Hexagonal YRhZn from first principles

The starting structure is a calculated one from the Open Quantum Materials Database.

The geometry is from r2SCAN (our DFT code, 500 eV cutoff) under symmetry constraints. Single-point runs followed with the hybrid HSE06 (our DFT code). Values from PBEsol (our DFT code) and the machine-learned potential MACE-MPA-0 follow a separate relaxation.

Computing times, on virtual CPUs of a shared AMD EPYC server
Method | k-points | One run
r2SCAN (our DFT code) | 5×5×8 | 62 s on 1 CPU
r2SCAN (GPAW) | 5×5×8 | not given
PBEsol (our DFT code) | 5×5×8 | 34 s on 1 CPU
MS-PBEl (VASP) | 5×5×8 | not given
r2SCAN+rVV10 (our DFT code) | 5×5×8 | 42 s on 1 CPU
HSE06 (our DFT code) | 5×5×8 | 2.4 min on 6 CPUs
MACE-MPA-0 | n/a | under 1 s on 1 CPU
One run is the wall time to compute the 9-atom cell from scratch, at fixed geometry with those k-points, plus any analysis of its bands, orbitals and charges, which differs between methods.

HSE06 tends to make a metal's bands too wide and its moments too large, so a GGA is often nearer to measurement. The density of states is a broadened average over interpolated bands, and can be 20% or more from the value at the Fermi level itself.

data_YRhZn
_symmetry_space_group_name_H-M 'P-62m'
_symmetry_Int_Tables_number 189
_cell_length_a 7.1
_cell_length_b 7.1
_cell_length_c 3.865
_cell_angle_alpha 90
_cell_angle_beta 90
_cell_angle_gamma 120
loop_
_atom_site_label
_atom_site_fract_x
_atom_site_fract_y
_atom_site_fract_z
Zn1 0 0.2463 0.5
Y1 0 0.5931 0
Rh1 0 0 0
Rh2 0.3333 0.6667 0.5

Property | r2SCAN | HSE06 | PBEsol | MACE-MPA-0
Formation energy (eV/atom) | −0.745 | n/a | −0.677 | −0.713
Volume per atom (Å³) | 18.75 | n/a | 18.27 | 19.19
Bulk modulus (GPa) | n/a | n/a | 112 | 83
Density of states at E_F (states/eV per atom) | 0.49 | 0.41 | 0.53 | n/a
Shear modulus (GPa) | n/a | n/a | 36 | 32
Debye temperature from elasticity (K) | n/a | n/a | 273 | 259
Highest phonon at Γ (cm⁻¹) | n/a | n/a | 197 | 179

It has no band gap in r2SCAN. It has none in HSE06 either.

At 0 K, PBEsol finds no imaginary vibration at the zone centre.